Relaxed structures: Ba2InGaO5

In Ba2InGaO5, one Ga atom in 4 was replaced by Al, Ge or Hg. All runs used one cell of 36 atoms, in which the atoms and the lattice relaxed.

Al substituting for Ga in Ba2InGaO5 (Ima2), 1 in 4, relaxed in PBEsol:
36
Lattice="0 -6.1122 5.897 0 -6.112 -5.8968 7.6906 3.056 2.9484" pbc="T T T"
In 0.01 -6.109 -2.973
Ba 1.83 -3.087 -2.975
Ba 5.861 -3.087 -2.975
O 2.243 -5.651 -2.92
O 0.198 -7.649 -1.506
O 2.308 -9.594 -0.013
In 0.038 -9.174 -0.029
Al 3.845 -8.737 -0.034
Ba 1.817 -6.071 -0.021
Ba 5.874 -6.07 -0.021
O 2.234 -3.513 -0.007
O 5.457 -3.513 -0.007
Ga 3.845 -2.666 -0.029
O 0.167 -7.643 1.445
O 3.845 -7.641 1.376
O 7.523 -7.643 1.445
O 0.206 -1.518 1.443
O 3.845 -1.485 1.425
O 7.484 -1.518 1.443
Ga 3.845 -6.518 2.881
O 2.234 -5.672 2.905
O 5.457 -5.672 2.905
Ba 1.838 -3.101 2.914
Ba 5.853 -3.101 2.914
In 7.681 0.003 2.924
Ga 3.845 -0.404 2.954
O 5.447 0.461 2.977
O 3.845 -7.685 4.348
O 0.174 -7.641 4.392
O 7.516 -7.641 4.392
O 3.845 -1.597 4.402
O 7.493 -1.537 4.391
Ba 1.84 -6.062 5.855
Ba 5.851 -6.062 5.855
O 5.383 -3.482 5.884
In 7.653 -3.062 5.867

Al substituting for Ga in Ba2InGaO5 (Ima2), 1 in 4, relaxed in r2SCAN (doubtful):
36
Lattice="0 -6.1357 5.9204 0 -6.1354 -5.9201 7.74 3.0677 2.96" pbc="T T T"
In 0.009 -6.133 -2.987
O 2.263 -5.708 -2.957
Ba 1.845 -3.106 -2.986
Ba 5.895 -3.106 -2.986
O 0.181 -7.673 -1.509
O 2.33 -9.599 -0.028
In 0.035 -9.207 -0.031
Al 3.87 -8.756 -0.029
Ba 1.833 -6.088 -0.021
Ba 5.907 -6.088 -0.021
O 2.254 -3.495 -0.03
O 5.486 -3.495 -0.03
Ga 3.87 -2.662 -0.028
O 3.87 -7.699 1.407
O 0.187 -1.529 1.45
O 7.553 -1.529 1.45
O 0.151 -7.674 1.453
O 7.589 -7.674 1.453
O 3.87 -1.538 1.466
Ga 3.87 -6.558 2.896
O 2.255 -5.724 2.901
O 5.485 -5.724 2.901
Ba 1.853 -3.118 2.929
Ba 5.887 -3.118 2.929
In 7.731 0.003 2.933
Ga 3.87 -0.422 2.967
O 5.477 0.428 2.963
O 0.156 -7.666 4.41
O 3.87 -7.674 4.398
O 7.584 -7.666 4.41
O 7.559 -1.538 4.411
O 3.87 -1.564 4.454
Ba 1.856 -6.08 5.883
Ba 5.884 -6.08 5.883
O 5.41 -3.464 5.892
In 7.705 -3.072 5.889

Ge substituting for Ga in Ba2InGaO5 (Ima2), 1 in 4, relaxed in PBEsol:
36
Lattice="0 -6.1357 5.9117 0 -6.1364 -5.9124 7.8699 3.0682 2.9562" pbc="T T T"
In 0.015 -6.134 -2.966
Ba 1.824 -3.13 -2.946
Ba 6.046 -3.13 -2.946
O 2.303 -5.718 -2.846
O 0.184 -7.689 -1.509
Ga 3.935 -2.675 -0.051
Ge 3.935 -8.783 -0.049
Ba 1.816 -6.046 -0.029
Ba 6.054 -6.046 -0.029
O 2.401 -9.635 0.081
O 2.288 -3.474 0.053
O 5.582 -3.474 0.053
O 3.935 -7.461 1.191
O 3.935 -1.328 1.289
O 0.18 -1.51 1.447
O 7.69 -1.51 1.447
O 0.145 -7.659 1.453
O 7.725 -7.659 1.453
Ga 3.935 -6.538 2.904
In 0.052 -6.129 2.939
In 7.818 -6.129 2.939
Ba 1.84 -3.115 2.896
Ba 6.03 -3.115 2.896
Ga 3.935 -0.38 2.914
In 7.854 0.003 2.946
O 2.307 -5.715 2.968
O 5.563 -5.715 2.968
O 5.567 0.418 3.067
O 3.935 -7.901 4.194
O 3.935 -1.792 4.267
O 0.136 -7.681 4.404
O 7.734 -7.681 4.404
O 7.686 -1.553 4.404
Ba 1.838 -6.11 5.892
Ba 6.032 -6.11 5.892
O 5.469 -3.498 5.993

Ge substituting for Ga in Ba2InGaO5 (Ima2), 1 in 4, relaxed in r2SCAN (doubtful):
36
Lattice="0 -6.1498 5.9399 0 -6.1501 -5.9401 7.8998 3.075 2.9701" pbc="T T T"
In 0.014 -6.147 -2.994
Ba 1.851 -3.12 -2.967
Ba 6.049 -3.12 -2.967
O 2.31 -5.746 -2.944
O 0.178 -7.692 -1.514
O 2.418 -9.649 -0.018
Ge 3.95 -8.808 -0.03
Ba 1.842 -6.072 -0.035
Ba 6.058 -6.072 -0.035
O 2.295 -3.466 -0.025
O 5.605 -3.466 -0.025
Ga 3.95 -2.689 -0.032
O 3.95 -7.695 1.381
O 0.141 -7.691 1.46
O 7.759 -7.691 1.46
O 0.17 -1.529 1.455
O 3.95 -1.53 1.464
O 7.73 -1.529 1.455
Ga 3.95 -6.536 2.937
In 0.055 -6.143 2.939
In 7.845 -6.143 2.939
O 2.313 -5.745 2.898
O 5.586 -5.745 2.898
Ba 1.864 -3.108 2.91
Ba 6.036 -3.108 2.91
Ga 3.95 -0.376 2.941
In 7.886 0.003 2.946
O 5.59 0.405 2.996
O 0.133 -7.682 4.424
O 3.95 -7.713 4.389
O 7.767 -7.682 4.424
O 7.722 -1.542 4.426
O 3.95 -1.587 4.466
Ba 1.863 -6.142 5.918
Ba 6.037 -6.142 5.918
O 5.482 -3.499 5.922

Hg substituting for Ga in Ba2InGaO5 (Ima2), 1 in 4, spin-polarized, relaxed in PBEsol:
36
Lattice="0 -6.0833 5.9277 0 -6.0768 -5.9212 7.9225 3.0384 2.9606" pbc="T T T"
O 2.295 -5.677 -2.998
Ba 1.857 -3.118 -3.021
Ba 6.065 -3.118 -3.021
O 3.961 -1.927 -1.841
O 0.098 -7.599 -1.493
O 0.259 -1.548 -1.489
O 7.663 -1.548 -1.489
Ba 1.963 -6.146 -0.134
Ba 5.959 -6.146 -0.134
Ga 3.961 -2.621 -0.1
In 0.136 -3.06 0.002
In 7.786 -3.06 0.002
O 1.983 -9.449 0.066
O 2.35 -3.49 0.11
O 5.572 -3.49 0.11
O 3.961 -1.127 1.039
O 3.961 -7.144 1.275
O 0.233 -7.552 1.467
O 7.689 -7.552 1.467
O 0.124 -1.507 1.459
O 7.798 -1.507 1.459
Ga 3.961 -0.395 2.781
O 5.628 0.4 2.924
Ga 3.961 -6.475 2.986
In 0.192 -6.046 2.974
In 7.731 -6.046 2.974
Ba 1.847 -3.033 3.017
Ba 6.075 -3.033 3.017
O 2.351 -5.601 3.27
O 5.571 -5.601 3.27
O 3.961 -1.733 4.047
O 7.824 -1.522 4.428
Ba 1.801 -5.987 5.983
Ba 6.122 -5.987 5.983
O 5.939 -3.372 5.987
Hg 3.961 -3.127 5.977

Hg substituting for Ga in Ba2InGaO5 (Ima2), 1 in 4, spin-polarized, relaxed in r2SCAN (doubtful):
36
Lattice="0 -6.0944 5.9507 0 -6.0964 -5.9528 7.9362 3.0482 2.9764" pbc="T T T"
O 2.3 -5.678 -3.059
O 3.968 -1.751 -1.687
O 0.11 -7.601 -1.51
O 0.258 -1.542 -1.502
O 7.678 -1.542 -1.502
Ba 2.002 -6.189 -0.108
Ba 5.935 -6.189 -0.108
Ga 3.968 -2.66 -0.065
O 1.987 -9.487 0.012
O 2.344 -3.504 0.045
O 5.592 -3.504 0.045
In 0.108 -3.063 -0.018
In 7.829 -3.063 -0.018
O 3.968 -1.311 1.223
O 3.968 -7.326 1.389
O 0.229 -7.58 1.467
O 7.707 -7.58 1.467
O 0.143 -1.511 1.454
O 7.793 -1.511 1.454
Ga 3.968 -0.367 2.841
Ba 1.903 -9.183 2.913
Ba 6.033 -9.183 2.913
O 5.636 0.418 2.893
Ga 3.968 -6.463 2.999
In 0.163 -6.057 2.968
In 7.773 -6.057 2.968
Ba 1.879 -3.014 3.001
Ba 6.057 -3.014 3.001
O 2.342 -5.607 3.185
O 5.594 -5.607 3.185
O 3.968 -1.58 4.217
O 7.826 -1.504 4.442
Ba 1.851 -6.034 5.978
Ba 6.085 -6.034 5.978
O 5.95 -3.391 5.965
Hg 3.968 -3.198 5.964
